Computed properties of Hf4Pd5In (P4/mmm)

This crystal was modelled from Sc4Pd5In (P4/mmm) by replacing Sc by Hf.

Method
We optimised the atoms and lattice with plane-wave r2SCAN in our DFT code, keeping the symmetry. For comparison we relaxed it with the hybrid HSE06 (our DFT code), PBEsol (our DFT code) and the machine-learned potential SevenNet-l3i5.

Computing times, on virtual CPUs of a shared AMD EPYC server
Method | k-points | One run
r2SCAN (our DFT code) | 10×10×2 | 91 s on 1 CPU
PBEsol (our DFT code) | 10×10×2 | 54 s on 1 CPU
r2SCAN+SOC (our DFT code) | 10×10×2 | 69 s on 4 CPUs
r2SCAN-L (VASP) | 10×10×2 | not given
HSE06 (our DFT code) | 10×10×2 | 58 s on 8 CPUs
SevenNet-l3i5 | n/a | under 1 s on 1 CPU
One run is the wall time to compute the 10-atom cell from scratch, at fixed geometry with those k-points, plus any analysis of its bands, orbitals and charges, which differs between methods.

HSE06 tends to make a metal's bands too wide and its moments too large, so a GGA is often nearer to measurement. The density of states is a broadened average over interpolated bands, and can be 20% or more from the value at the Fermi level itself.

Structure
data_Hf4Pd5In
_symmetry_space_group_name_H-M 'P4/mmm'
_symmetry_Int_Tables_number 123
_cell_length_a 3.325
_cell_length_b 3.325
_cell_length_c 16.39
_cell_angle_alpha 90
_cell_angle_beta 90
_cell_angle_gamma 90
loop_
_atom_site_label
_atom_site_fract_x
_atom_site_fract_y
_atom_site_fract_z
Hf1 0 0 0.0998
Hf2 0 0 0.3018
Pd1 0.5 0.5 0
Pd2 0.5 0.5 0.2042
Pd3 0.5 0.5 0.392
In1 0 0 0.5

Properties
Property | r2SCAN | HSE06 | PBEsol | SevenNet-l3i5
Formation energy (eV/atom) | −0.628 | −0.730 | −0.623 | −0.643
Volume per atom (Å³) | 18.12 | 18.26 | 17.74 | 18.63
Bulk modulus (GPa) | 142 | n/a | 146 | 122
Density of states at E_F (states/eV per atom) | 0.70 | 0.57 | 0.78 | n/a
Shear modulus (GPa) | 36 | n/a | 34 | 16
Debye temperature from elasticity (K) | 218 | n/a | 212 | 145
Highest phonon at Γ (cm⁻¹) | n/a | n/a | 150 | 141

It has no band gap in r2SCAN. It has none in HSE06 either.

Stability
At 0 K, PBEsol finds no imaginary vibration at the zone centre, though SevenNet-l3i5 finds it unstable, with imaginary vibration in a supercell of 40 atoms (down to 97i cm⁻¹).